Relaxed structures: Sc5RuAu4

The amount of Lu in Sc5RuAu4 was varied, by putting it in place of one Sc atom (site 1 of 3) in cells of 40, 20 and 10 atoms. In each cell the atoms and the lattice relaxed.

Lu substituting for Sc (site 1 of 3) in Sc5RuAu4 (P4/mmm), 5% Lu, relaxed in r2SCAN:
{"group": "I4/mmm", "cell": {"a": 6.682, "c": 33.726}, "sites": [["Au", "16m", 0.2447, 0.2447, 0.4481], ["Au", "16m", 0.2482, 0.2482, 0.1533], ["Lu", "2a", 0, 0, 0], ["Ru", "8f", 0.25, 0.25, 0.25], ["Sc", "2b", 0, 0, 0.5], ["Sc", "4c", 0, 0.5, 0], ["Sc", "4e", 0, 0, 0.1026], ["Sc", "4e", 0, 0, 0.2053], ["Sc", "4e", 0, 0, 0.295], ["Sc", "4e", 0, 0, 0.396], ["Sc", "8g", 0, 0.5, 0.1029], ["Sc", "8g", 0, 0.5, 0.2051]]}

Lu substituting for Sc (site 1 of 3) in Sc5RuAu4 (P4/mmm), 5% Lu, relaxed in PBEsol:
{"group": "I4/mmm", "cell": {"a": 6.616, "c": 33.559}, "sites": [["Au", "16m", 0.2444, 0.2444, 0.4481], ["Au", "16m", 0.248, 0.248, 0.1536], ["Lu", "2a", 0, 0, 0], ["Ru", "8f", 0.25, 0.25, 0.25], ["Sc", "2b", 0, 0, 0.5], ["Sc", "4c", 0, 0.5, 0], ["Sc", "4e", 0, 0, 0.1025], ["Sc", "4e", 0, 0, 0.2053], ["Sc", "4e", 0, 0, 0.2951], ["Sc", "4e", 0, 0, 0.3959], ["Sc", "8g", 0, 0.5, 0.1029], ["Sc", "8g", 0, 0.5, 0.2051]]}

Lu substituting for Sc (site 1 of 3) in Sc5RuAu4 (P4/mmm), 10% Lu, relaxed in r2SCAN:
{"group": "I4/mmm", "cell": {"a": 4.722, "c": 33.95}, "sites": [["Au", "8g", 0, 0.5, 0.0531], ["Au", "8g", 0, 0.5, 0.1539], ["Lu", "2a", 0, 0, 0], ["Ru", "4d", 0, 0.5, 0.25], ["Sc", "2b", 0, 0, 0.5], ["Sc", "4e", 0, 0, 0.1037], ["Sc", "4e", 0, 0, 0.2056], ["Sc", "4e", 0, 0, 0.2945], ["Sc", "4e", 0, 0, 0.3968]]}

Lu substituting for Sc (site 1 of 3) in Sc5RuAu4 (P4/mmm), 10% Lu, relaxed in PBEsol:
{"group": "I4/mmm", "cell": {"a": 4.674, "c": 33.806}, "sites": [["Au", "8g", 0, 0.5, 0.0533], ["Au", "8g", 0, 0.5, 0.1542], ["Lu", "2a", 0, 0, 0], ["Ru", "4d", 0, 0.5, 0.25], ["Sc", "2b", 0, 0, 0.5], ["Sc", "4e", 0, 0, 0.1039], ["Sc", "4e", 0, 0, 0.2057], ["Sc", "4e", 0, 0, 0.2944], ["Sc", "4e", 0, 0, 0.3966]]}

Lu substituting for Sc (site 1 of 3) in Sc5RuAu4 (P4/mmm), 20% Lu, relaxed in r2SCAN:
10
Lattice="3.3597 0 0 0 3.3597 0 0 0 16.9516" pbc="T T T"
Lu 0 0 0
Au 1.68 1.68 1.866
Sc 0 0 3.535
Au 1.68 1.68 5.23
Sc 0 0 6.978
Ru 1.68 1.68 8.476
Sc 0 0 9.974
Au 1.68 1.68 11.721
Sc 0 0 13.417
Au 1.68 1.68 15.086

Lu substituting for Sc (site 1 of 3) in Sc5RuAu4 (P4/mmm), 20% Lu, relaxed in PBEsol:
10
Lattice="3.3281 0 0 0 3.3281 0 0 0 16.8555" pbc="T T T"
Lu 0 0 0
Au 1.664 1.664 1.861
Sc 0 0 3.522
Au 1.664 1.664 5.21
Sc 0 0 6.939
Ru 1.664 1.664 8.428
Sc 0 0 9.916
Au 1.664 1.664 11.645
Sc 0 0 13.333
Au 1.664 1.664 14.994
